Relaxed structures: Ru

The outermost plane of Ru on both faces of a (111) film of Ru was replaced by Cu, Ir or Au. The film has 5 atoms in its cell. They relaxed, at the in-plane lattice that an earlier step gave it.

A (111) film of Ru, about 11 Å thick, with Ir for the outermost Ru, relaxed in PBEsol:
5
Lattice="2.6645 0 0 -1.3322 2.3075 0 0 0 21.553" pbc="T T F"
Ir 1.332 0.769 6.455
Ru 0 1.538 8.602
Ru 0 0 10.777
Ru 1.332 0.769 12.951
Ir 0 1.538 15.098

A (111) film of Ru, about 11 Å thick, with Au for the outermost Ru, relaxed in PBEsol:
5
Lattice="2.6645 0 0 -1.3322 2.3075 0 0 0 21.553" pbc="T T F"
Au 1.332 0.769 6.214
Ru 0 1.538 8.668
Ru 0 0 10.777
Ru 1.332 0.769 12.885
Au 0 1.538 15.339
